Relaxed structures: SiS2

One point defect at a time was put into SiS2: Si vacancy; S-on-Si antisite; S vacancy. The perfect cell has 36 atoms. Its lattice was held, and the atoms relaxed.

A neutral Si vacancy in SiS2 (Ibam), 36-atom cell, relaxed in r2SCAN+D3(BJ) (VASP):
35
Lattice="-2.7424 -4.7901 8.2681 2.7424 4.7901 8.2681 -5.4849 9.5803 0" pbc="T T T"
Si -2.742 4.79 1.225
Si 0 0 2.063
S -1.487 0.707 3.516
S -3.998 8.873 3.516
Si -2.742 4.79 3.988
S -1.495 -0.695 5.068
S -3.99 10.276 5.068
S -1.515 3.732 5.37
S -3.97 5.848 5.37
Si 0 0 6.519
Si -2.742 4.79 6.746
S -0.801 1.347 8.03
S -4.683 8.233 8.03
S -4.194 -0.98 8.117
S -3.899 3.65 8.124
S -1.586 5.93 8.124
S -1.291 10.561 8.117
S 1.852 3.507 8.817
S -7.337 6.073 8.817
Si 0 0 9.541
Si -2.742 4.79 9.501
S -4.479 1.269 10.874
S -1.606 3.634 10.873
S -3.879 5.946 10.873
S -1.006 8.311 10.874
S -1.258 -0.936 11.053
S -4.227 10.517 11.053
Si -2.742 4.79 12.252
Si 0 0 12.562
S -3.765 3.535 13.631
S -1.72 6.045 13.631
S -1.098 1.117 14.066
S -4.387 8.463 14.066
Si -2.742 4.79 15.008
Si 0 0 15.575

A neutral Si vacancy in SiS2 (Ibam), 36-atom cell, relaxed in rev-vdW-DF2 (VASP):
35
Lattice="-2.7426 -4.7303 8.3459 2.7426 4.7303 8.3459 -5.4851 9.4606 0" pbc="T T T"
Si -2.743 4.73 1.231
Si 0 0 2.088
S -1.501 0.71 3.559
S -3.984 8.75 3.559
Si -2.743 4.73 4.023
S -1.498 -0.723 5.114
S -3.987 10.183 5.114
S -1.495 3.673 5.418
S -3.99 5.787 5.418
Si 0 0 6.583
Si -2.743 4.73 6.807
S -0.839 1.341 8.11
S -4.646 8.119 8.11
S -4.177 -0.982 8.188
S -3.917 3.588 8.197
S -1.568 5.872 8.197
S -1.308 10.442 8.188
S 1.814 3.456 8.904
S -7.299 6.004 8.904
Si 0 0 9.634
Si -2.743 4.73 9.587
S -4.477 1.284 10.972
S -1.595 3.565 10.971
S -3.89 5.896 10.971
S -1.008 8.176 10.972
S -1.273 -0.943 11.161
S -4.213 10.403 11.161
Si -2.743 4.73 12.363
Si 0 0 12.684
S -3.781 3.47 13.754
S -1.704 5.99 13.754
S -1.1 1.136 14.202
S -4.385 8.325 14.202
Si -2.743 4.73 15.145
Si 0 0 15.725

A neutral S-on-Si antisite in SiS2 (Ibam), 36-atom cell, relaxed in r2SCAN+D3(BJ) (VASP):
36
Lattice="-2.7424 -4.7901 8.2681 2.7424 4.7901 8.2681 -5.4849 9.5803 0" pbc="T T T"
Si -2.681 4.805 1.333
Si -5.292 9.421 1.36
S -3.837 8.488 2.479
S -3.791 3.608 2.704
S -1.144 0.462 2.961
Si -2.677 4.783 4.085
S -5.492 8.845 4.209
S -3.879 5.951 5.406
S -4.364 10.119 5.411
S -1.576 3.672 5.527
S -1.659 -0.994 5.893
Si -2.756 4.857 6.848
Si -0.205 -0.054 7.024
S -4.274 -1.06 8.175
S -3.97 3.793 8.232
S -1.6 6.009 8.214
S 1.648 3.6 8.267
S -7.223 6.077 8.307
S -1.156 10.732 8.275
S -1.076 1.344 8.363
S -4.419 8.482 8.383
Si -2.792 4.918 9.606
Si 0 0.127 9.739
S -4.232 1.103 10.988
S -1.653 3.759 10.978
S -3.899 6.094 10.988
S -1.203 -1.017 11.07
S -4.315 10.797 11.138
Si -2.779 4.919 12.362
Si -0.052 0.082 12.471
S -3.891 3.731 13.73
S -1.657 6.079 13.745
S -1.284 1.161 13.822
S -4.358 8.546 13.83
Si -2.746 4.869 15.115
Si -0.073 0.084 15.192

A neutral S-on-Si antisite in SiS2 (Ibam), 36-atom cell, relaxed in rev-vdW-DF2 (VASP):
36
Lattice="-2.7426 -4.7303 8.3459 2.7426 4.7303 8.3459 -5.4851 9.4606 0" pbc="T T T"
Si -2.674 4.738 1.345
Si -5.292 9.32 1.376
S -3.831 8.351 2.494
S -3.791 3.525 2.727
S -1.142 0.531 2.98
Si -2.674 4.712 4.124
S -5.481 8.772 4.247
S -3.905 5.878 5.452
S -4.351 10.07 5.478
S -1.557 3.603 5.585
S -1.663 -1.001 5.95
Si -2.761 4.791 6.913
Si -0.203 -0.037 7.085
S -4.255 -1.067 8.247
S -3.986 3.723 8.313
S -1.59 5.953 8.289
S 1.612 3.559 8.363
S -7.188 6.013 8.366
S -4.395 8.371 8.45
S -1.171 10.61 8.358
S -1.103 1.345 8.454
Si -2.792 4.855 9.697
Si 0.003 0.121 9.829
S -4.213 1.1 11.095
S -1.631 3.697 11.082
S -3.918 6.033 11.092
S -1.217 -1.037 11.164
S -4.294 10.659 11.253
Si -2.779 4.856 12.478
Si -0.058 0.06 12.587
S -1.301 1.159 13.945
S -3.911 3.665 13.859
S -1.644 6.019 13.875
S -4.373 8.386 13.968
Si -0.082 0.079 15.336
Si -2.75 4.806 15.258

A neutral S vacancy in SiS2 (Ibam), 36-atom cell, relaxed in r2SCAN+D3(BJ) (VASP):
35
Lattice="-2.7424 -4.7901 8.2681 2.7424 4.7901 8.2681 -5.4849 9.5803 0" pbc="T T T"
Si -5.44 9.612 1.329
Si -2.745 4.732 1.376
S -1.068 1.184 2.756
S -1.532 5.813 2.756
S -4.244 8.55 2.756
Si -2.745 4.732 4.137
Si -5.44 9.612 4.183
S -1.619 3.601 5.544
S -3.912 5.896 5.485
S -1.208 8.458 5.497
S -1.146 -1.118 5.552
S -4.342 10.696 5.662
Si -2.779 4.771 6.891
Si -0.04 -0.038 7.033
S -7.085 5.906 8.118
S -4.361 -1.189 8.237
S 1.596 3.672 8.228
S -3.951 3.668 8.283
S -1.611 5.917 8.252
S -1.17 10.686 8.295
S -1.213 1.046 8.465
S -4.372 8.42 8.45
Si -2.777 4.809 9.643
Si -5.37 9.686 9.868
S -1.61 3.687 11.024
S -3.924 5.956 11.024
S -1.176 8.405 11.024
S -4.106 10.973 11.024
Si -5.37 9.686 12.18
Si -2.777 4.809 12.405
S -1.213 1.046 13.583
S -4.372 8.42 13.598
S -1.611 5.917 13.796
Si -0.04 -0.038 15.016
Si -2.779 4.771 15.157

A neutral S vacancy in SiS2 (Ibam), 36-atom cell, relaxed in rev-vdW-DF2 (VASP):
35
Lattice="-2.7426 -4.7303 8.3459 2.7426 4.7303 8.3459 -5.4851 9.4606 0" pbc="T T T"
Si -5.433 9.495 1.342
Si -2.744 4.673 1.388
S -1.065 1.202 2.782
S -1.516 5.759 2.782
S -4.222 8.427 2.782
Si -2.744 4.673 4.176
Si -5.433 9.495 4.222
S -3.933 5.838 5.536
S -1.221 8.334 5.547
S -1.165 -1.119 5.596
S -1.601 3.541 5.596
S -4.322 10.575 5.722
Si -2.78 4.712 6.955
Si -0.045 -0.043 7.097
S -7.064 5.845 8.188
S -4.344 -1.189 8.314
S 1.577 3.611 8.313
S -1.596 5.865 8.327
S -3.964 3.603 8.363
S -1.19 10.568 8.374
S -1.234 1.045 8.542
S -4.36 8.29 8.526
Si -2.775 4.753 9.733
Si -5.383 9.551 9.961
S -1.587 3.635 11.128
S -3.941 5.903 11.128
S -1.191 8.283 11.128
S -4.104 10.849 11.128
Si -5.383 9.551 12.295
Si -2.775 4.753 12.523
S -1.234 1.045 13.714
S -4.36 8.29 13.73
S -1.596 5.865 13.929
Si -0.045 -0.043 15.159
Si -2.78 4.712 15.3
